ScAlSe3 (P63/mmc)

This crystal was modelled from YAlO3 (Imma; itself made from LaAlO3 by substitution) by replacing O by Se, then relaxing it anew from a structure of space group P63/mmc, then replacing Y by Sc.

Structure relaxed by PBEsol in the program VASP. Relaxed separately: the machine-learned potential SevenNet-l3i5.

Computing times, on virtual CPUs of a shared server
Method | k-points | One run
PBEsol (VASP) | 9×9×2 | 4.8 min on 1 CPU
SevenNet-l3i5 | n/a | 2.4 s on 1 CPU
One run is the wall time to compute the 10-atom cell from scratch, at fixed geometry with those k-points, plus any analysis of its bands, orbitals and charges, which differs between methods.

A machine-learned potential finds that this structure, once disturbed, distorts and gains at least 150 meV per atom.

data_ScAlSe3
_symmetry_space_group_name_H-M 'P63/mmc'
_symmetry_Int_Tables_number 194
_cell_length_a 4.122
_cell_length_b 4.122
_cell_length_c 15.865
_cell_angle_alpha 90
_cell_angle_beta 90
_cell_angle_gamma 120
loop_
_atom_site_label
_atom_site_fract_x
_atom_site_fract_y
_atom_site_fract_z
Se1 0.3333 0.6667 0.0862
Se2 0 0 0.25
Al1 0.3333 0.6667 0.25
Sc1 0 0 0

Sc has 6 Se at 2.74 Å; Al has 5 Se at 2.38 to 2.60 Å.

Formation energy (eV/atom): PBEsol gives −1.111, SevenNet-l3i5 gives −1.110
Volume per atom (Å³): PBEsol gives 23.35, SevenNet-l3i5 gives 24.31
Bulk modulus (GPa): SevenNet-l3i5 gives 63

It has no band gap in PBEsol.

At 0 K, SevenNet-l3i5 finds it unstable, with imaginary vibration at the zone centre (down to 111i cm⁻¹).